Relaxed structures: CdAsS2Br

In CdAsS2Br, a fraction x of the As atoms was replaced by Sb. Every composition used one cell of 10 atoms with 2 of these sites, and the atoms and the lattice relaxed.

CdAsS2Br (C2/m), relaxed in LDA (VASP):
{"group": "C2/m", "cell": {"a": 12.592, "b": 3.737, "c": 9.28, "beta": 91.28}, "sites": [["As", "4i", 0.215, 0.5, 0.8252], ["Br", "4i", 0.1372, 0.5, 0.4077], ["Cd", "2a", 0, 0, 0], ["Cd", "2c", 0, 0, 0.5], ["S", "4i", 0.0946, 0, 0.7607], ["S", "4i", 0.1514, 0.5, 0.0559]]}

CdAsS2Br (C2/m), relaxed in r2SCAN+rVV10+SOC (our DFT code):
{"group": "C2/m", "cell": {"a": 12.877, "b": 3.761, "c": 9.64, "beta": 91.53}, "sites": [["As", "4i", 0.2074, 0.5, 0.8298], ["Br", "4i", 0.1334, 0.5, 0.4088], ["Cd", "2a", 0, 0, 0], ["Cd", "2c", 0, 0, 0.5], ["S", "4i", 0.0935, 0, 0.7622], ["S", "4i", 0.1485, 0.5, 0.0504]]}

CdAsS2Br (C2/m), relaxed in vdW-DF (SIESTA):
{"group": "C2/m", "cell": {"a": 13.316, "b": 3.896, "c": 9.987, "beta": 91.7}, "sites": [["As", "4i", 0.2062, 0.5, 0.8314], ["Br", "4i", 0.1313, 0.5, 0.4121], ["Cd", "2a", 0, 0, 0], ["Cd", "2c", 0, 0, 0.5], ["S", "4i", 0.0917, 0, 0.765], ["S", "4i", 0.1472, 0.5, 0.0517]]}

Cd2SbAsS4Br2 (Cm), relaxed in PBEsol (our DFT code):
{"group": "Cm", "cell": {"a": 12.834, "b": 3.842, "c": 9.469, "beta": 91.74}, "sites": [["As", "2a", 0.29, 0, 0.1695], ["Br", "2a", 0.1315, 0.5, 0.42], ["Br", "2a", 0.359, 0, 0.582], ["Cd", "2a", 0.0099, 0, 0.0135], ["Cd", "2a", 0.4962, 0.5, 0.4988], ["S", "2a", 0.0815, 0, 0.7626], ["S", "2a", 0.1541, 0.5, 0.0583], ["S", "2a", 0.3554, 0, 0.9485], ["S", "2a", 0.405, 0.5, 0.2378], ["Sb", "2a", 0.2174, 0.5, 0.809]]}

Cd2SbAsS4Br2 (Cm), relaxed in LDA (VASP):
{"group": "Cm", "cell": {"a": 12.651, "b": 3.824, "c": 9.31, "beta": 91.56}, "sites": [["As", "2a", 0.2867, 0, 0.1733], ["Br", "2a", 0.1358, 0.5, 0.4194], ["Br", "2a", 0.3584, 0, 0.5821], ["Cd", "2a", 0.0086, 0, 0.0133], ["Cd", "2a", 0.4977, 0.5, 0.4976], ["S", "2a", 0.0811, 0, 0.7605], ["S", "2a", 0.1534, 0.5, 0.0591], ["S", "2a", 0.3549, 0, 0.9485], ["S", "2a", 0.404, 0.5, 0.2409], ["Sb", "2a", 0.2194, 0.5, 0.8051]]}

Cd2SbAsS4Br2 (Cm), relaxed in r2SCAN+rVV10+SOC (our DFT code):
{"group": "Cm", "cell": {"a": 12.91, "b": 3.85, "c": 9.649, "beta": 91.69}, "sites": [["As", "2a", 0.294, 0, 0.1696], ["Br", "2a", 0.1308, 0.5, 0.4174], ["Br", "2a", 0.3607, 0, 0.58], ["Cd", "2a", 0.0092, 0, 0.0134], ["Cd", "2a", 0.4969, 0.5, 0.499], ["S", "2a", 0.0809, 0, 0.7617], ["S", "2a", 0.1515, 0.5, 0.0549], ["S", "2a", 0.3571, 0, 0.9529], ["S", "2a", 0.4056, 0.5, 0.239], ["Sb", "2a", 0.2131, 0.5, 0.812]]}

Cd2SbAsS4Br2 (Cm), relaxed in vdW-DF (SIESTA):
{"group": "Cm", "cell": {"a": 13.37, "b": 3.986, "c": 9.946, "beta": 91.94}, "sites": [["As", "2a", 0.2951, 0, 0.1679], ["Br", "2a", 0.1279, 0.5, 0.4216], ["Br", "2a", 0.3612, 0, 0.577], ["Cd", "2a", 0.0098, 0, 0.013], ["Cd", "2a", 0.4965, 0.5, 0.5006], ["S", "2a", 0.0806, 0, 0.7645], ["S", "2a", 0.1509, 0.5, 0.0561], ["S", "2a", 0.3574, 0, 0.9501], ["S", "2a", 0.4075, 0.5, 0.2359], ["Sb", "2a", 0.2132, 0.5, 0.8134]]}

CdSbS2Br (C2/m), relaxed in LDA (VASP):
{"group": "C2/m", "cell": {"a": 12.676, "b": 3.903, "c": 9.343, "beta": 91.38}, "sites": [["Br", "4i", 0.1398, 0.5, 0.4247], ["Cd", "2a", 0, 0, 0], ["Cd", "2c", 0, 0, 0.5], ["S", "4i", 0.0849, 0, 0.7568], ["S", "4i", 0.1467, 0.5, 0.0538], ["Sb", "4i", 0.2205, 0.5, 0.8062]]}

CdSbS2Br (C2/m), relaxed in r2SCAN+rVV10+SOC (our DFT code):
{"group": "C2/m", "cell": {"a": 12.911, "b": 3.932, "c": 9.669, "beta": 91.51}, "sites": [["Br", "4i", 0.1362, 0.5, 0.4249], ["Cd", "2a", 0, 0, 0], ["Cd", "2c", 0, 0, 0.5], ["S", "4i", 0.0839, 0, 0.7589], ["S", "4i", 0.1456, 0.5, 0.0506], ["Sb", "4i", 0.214, 0.5, 0.8121]]}

CdSbS2Br (C2/m), relaxed in vdW-DF (SIESTA):
{"group": "C2/m", "cell": {"a": 13.394, "b": 4.063, "c": 9.927, "beta": 91.85}, "sites": [["Br", "4i", 0.1349, 0.5, 0.4288], ["Cd", "2a", 0, 0, 0], ["Cd", "2c", 0, 0, 0.5], ["S", "4i", 0.0831, 0, 0.7616], ["S", "4i", 0.1456, 0.5, 0.0528], ["Sb", "4i", 0.2138, 0.5, 0.8132]]}
